Relaxed structures: FePd5

In FePd5, every Pd atom was replaced by Ni or Pt. Each began in the structure of FePd5, and the atoms and the lattice relaxed within its symmetry.

FePd5 (Cmmm), spin-polarized, relaxed in PBEsol (VASP):
{"group": "Cmmm", "cell": {"a": 3.828, "b": 11.445, "c": 3.881}, "sites": [["Fe", "2a", 0, 0, 0], ["Pd", "2c", 0, 0.5, 0.5], ["Pd", "4i", 0, 0.338, 0], ["Pd", "4j", 0, 0.1638, 0.5]]}

FeNi5 (Cmmm), held on the lattice of FePd5, spin-polarized, relaxed in PBEsol (VASP):
{"group": "Cmmm", "cell": {"a": 3.828, "b": 11.445, "c": 3.881}, "sites": [["Fe", "2a", 0, 0, 0], ["Ni", "2c", 0, 0.5, 0.5], ["Ni", "4i", 0, 0.34, 0], ["Ni", "4j", 0, 0.1658, 0.5]]}
